Crystal record: CaNi2AgZn2 (P-3m1)

This crystal was derived from CaAu2AgZn2 (P-3m1) by replacing Au by Ni.

We optimised the atoms and lattice with plane-wave r2SCAN, keeping the symmetry. For comparison we relaxed it with the hybrid HSE06, PBEsol and the machine-learned potential SevenNet-l3i5.

Computing times, on virtual CPUs of a shared AMD EPYC server
Method | k-points | One run
r2SCAN | 10×10×6 | 37 s on 1 CPU
PBEsol | 10×10×6 | 32 s on 1 CPU
r2SCAN+rVV10 | 10×10×6 | 27 s on 1 CPU
HSE06 | 8×8×5 | 48 s on 4 CPUs
HSE03 | 8×8×5 | 40 s on 4 CPUs
SevenNet-l3i5 | n/a | under 1 s on 1 CPU
PBEsol+DMFT (w2dynamics) | 10×10×6 | not given
One run is the wall time to compute the 6-atom cell from scratch, at fixed geometry with those k-points, plus any analysis of its bands, orbitals and charges, which differs between methods. DMFT's k-points and times are for primitive cells, which can have fewer atoms, and one run covers its bands and all the iterations of its loop.

The properties listed below are for a state with no moment on Ni. HSE06 tends to make a metal's bands too wide and its moments too large, so a GGA is often nearer to measurement. The density of states is a broadened average over interpolated bands, and can be 20% or more from the value at the Fermi level itself.

The crystal is trigonal (P-3m1). Its primitive cell in extended XYZ format, in Å:
6
Lattice="-4.1941 0 0 2.0971 -3.6322 0 0 0 6.5303" pbc="T T T"
Ca 0 0 0
Zn 0 -2.421 4.551
Zn -2.097 -1.211 1.98
Ag 0 0 3.265
Ni 0 -2.421 2.07
Ni -2.097 -1.211 4.46

At 0 K, r2SCAN finds no imaginary vibration at the zone centre.

Property | r2SCAN | HSE06 | PBEsol | SevenNet-l3i5
Formation energy (eV/atom) | −0.096 | −0.099 | −0.115 | −0.155
Volume per atom (Å³) | 16.58 | 17.00 | 16.17 | 17.10
Bulk modulus (GPa) | n/a | 68 | 78 | 70
Density of states at E_F (states/eV per atom) | 0.47 | 0.36 | 0.50 | n/a
Shear modulus (GPa) | n/a | 27 | 34 | 32
Debye temperature from elasticity (K) | n/a | 264 | 296 | 288
Highest phonon at Γ (cm⁻¹) | 224 | 212 | 231 | 212

It has no band gap in r2SCAN. It has none in HSE06 or HSE03 either. Dynamical mean-field theory (PBEsol+DMFT in w2dynamics; U = 8.5 eV and J = 0.93 eV on Ni d) describes the paramagnet at 600 K. Such results depend on U and J. The paramagnet is a Fermi liquid. It has a mass enhancement of 1.2 and no large unscreened d moment.